Relaxed structures: PbF2

One point defect at a time was put into strained PbF2: F vacancy; Pb vacancy. The perfect cell has 24 atoms. Its lattice was held, and the atoms relaxed.

PbF2 (R-3m), under -3% of biaxial strain in the (111) plane, relaxed in PBEsol (GPAW):
{"group": "R-3m", "cell": {"a": 4.041, "c": 10.576}, "sites": [["F", "6c", 0, 0, 0.2456], ["Pb", "3a", 0, 0, 0]]}

A neutral Pb vacancy in PbF2 (R-3m), under -3% of biaxial strain in the (111) plane, 24-atom cell, relaxed in PBEsol (GPAW):
{"group": "R-3m", "cell": {"a": 8.082, "c": 21.152}, "sites": [["F", "6c", 0, 0, 0.1385], ["F", "6c", 0, 0, 0.3922], ["F", "18h", 0.044, 0.522, 0.13], ["F", "18h", 0.0534, 0.5267, 0.3849], ["Pb", "3b", 0, 0, 0.5], ["Pb", "9d", 0, 0.5, 0.5], ["Pb", "9e", 0, 0.5, 0]]}
